Relaxed structures: IrMoO4

In a sheet of IrMoO4, every O atom was replaced by S or Se. Each began in the structure of IrMoO4, and the atoms and the in-plane lattice relaxed within its symmetry.

A sheet of IrMoO4, unstable to distortion according to a learned potential, relaxed in PBEsol (VASP):
6
Lattice="4.7416 0 0 0 3.0031 0 0 0 15.4492" pbc="T T F"
O 3.172 0 6.499
O 0.662 1.502 6.531
Mo 0.028 0 7.725
Ir 2.577 1.502 7.725
O 3.172 0 8.95
O 0.662 1.502 8.918

A sheet of IrMoS4, spin-polarized, unstable to distortion according to a learned potential, relaxed in PBEsol (VASP):
6
Lattice="5.4505 0 0 0 3.3521 0 0 0 15.9896" pbc="T T F"
S 3.526 0 6.418
S 0.972 1.676 6.608
Mo 5.302 0 7.995
Ir 2.963 1.676 7.995
S 0.972 1.676 9.382
S 3.526 0 9.572

A sheet of IrMoSe4, spin-polarized, relaxed in PBEsol (VASP):
6
Lattice="5.7098 0 0 0 3.4779 0 0 0 16.166" pbc="T T F"
Se 3.686 0 6.378
Se 1.025 1.739 6.644
Mo 5.501 0 8.083
Ir 3.158 1.739 8.083
Se 1.025 1.739 9.522
Se 3.686 0 9.788
